Relaxed structures: ZnGa2Te4

In ZnGa2Te4, every Te atom was replaced by S or Se. Each began in the structure of ZnGa2Te4, and the atoms and the lattice relaxed within its symmetry.

ZnGa2Te4 (P-42m), relaxed in HSE06 (our DFT code):
{"group": "P-42m", "cell": {"a": 5.945, "c": 6.081}, "sites": [["Ga", "2f", 0, 0.5, 0.5], ["Te", "4n", 0.267, 0.267, 0.236], ["Zn", "1a", 0, 0, 0]]}

ZnGa2Te4 (P-42m), relaxed in AM05 (VASP):
{"group": "P-42m", "cell": {"a": 5.915, "c": 6.003}, "sites": [["Ga", "2f", 0, 0.5, 0.5], ["Te", "4n", 0.2688, 0.2688, 0.2308], ["Zn", "1a", 0, 0, 0]]}

ZnGa2Te4 (P-42m), relaxed in r2SCAN50 (VASP):
{"group": "P-42m", "cell": {"a": 5.878, "c": 6.038}, "sites": [["Ga", "2f", 0, 0.5, 0.5], ["Te", "4n", 0.266, 0.266, 0.2385], ["Zn", "1a", 0, 0, 0]]}

ZnGa2Te4 (P-42m), relaxed in LDA (CP2K):
{"group": "P-42m", "cell": {"a": 5.855, "c": 5.921}, "sites": [["Ga", "2f", 0, 0.5, 0.5], ["Te", "4n", 0.2706, 0.2706, 0.2279], ["Zn", "1a", 0, 0, 0]]}

ZnGa2S4 (P-42m), relaxed in PBEsol (GPAW):
{"group": "P-42m", "cell": {"a": 5.184, "c": 5.325}, "sites": [["Ga", "2f", 0, 0.5, 0.5], ["S", "4n", 0.2657, 0.2657, 0.237], ["Zn", "1a", 0, 0, 0]]}

ZnGa2S4 (P-42m), relaxed in AM05 (VASP):
{"group": "P-42m", "cell": {"a": 5.173, "c": 5.358}, "sites": [["Ga", "2f", 0, 0.5, 0.5], ["S", "4n", 0.2636, 0.2636, 0.243], ["Zn", "1a", 0, 0, 0]]}

ZnGa2S4 (P-42m), relaxed in LDA (CP2K):
{"group": "P-42m", "cell": {"a": 5.112, "c": 5.251}, "sites": [["Ga", "2f", 0, 0.5, 0.5], ["S", "4n", 0.2673, 0.2673, 0.237], ["Zn", "1a", 0, 0, 0]]}

ZnGa2Se4 (P-42m), relaxed in PBEsol (GPAW):
{"group": "P-42m", "cell": {"a": 5.441, "c": 5.557}, "sites": [["Ga", "2f", 0, 0.5, 0.5], ["Se", "4n", 0.2699, 0.2699, 0.2315], ["Zn", "1a", 0, 0, 0]]}

ZnGa2Se4 (P-42m), relaxed in AM05 (VASP):
{"group": "P-42m", "cell": {"a": 5.451, "c": 5.597}, "sites": [["Ga", "2f", 0, 0.5, 0.5], ["Se", "4n", 0.2679, 0.2679, 0.2361], ["Zn", "1a", 0, 0, 0]]}

ZnGa2Se4 (P-42m), relaxed in r2SCAN50 (VASP):
{"group": "P-42m", "cell": {"a": 5.41, "c": 5.615}, "sites": [["Ga", "2f", 0, 0.5, 0.5], ["Se", "4n", 0.2649, 0.2649, 0.2434], ["Zn", "1a", 0, 0, 0]]}

ZnGa2Se4 (P-42m), relaxed in LDA (CP2K):
{"group": "P-42m", "cell": {"a": 5.389, "c": 5.501}, "sites": [["Ga", "2f", 0, 0.5, 0.5], ["Se", "4n", 0.2708, 0.2708, 0.2314], ["Zn", "1a", 0, 0, 0]]}
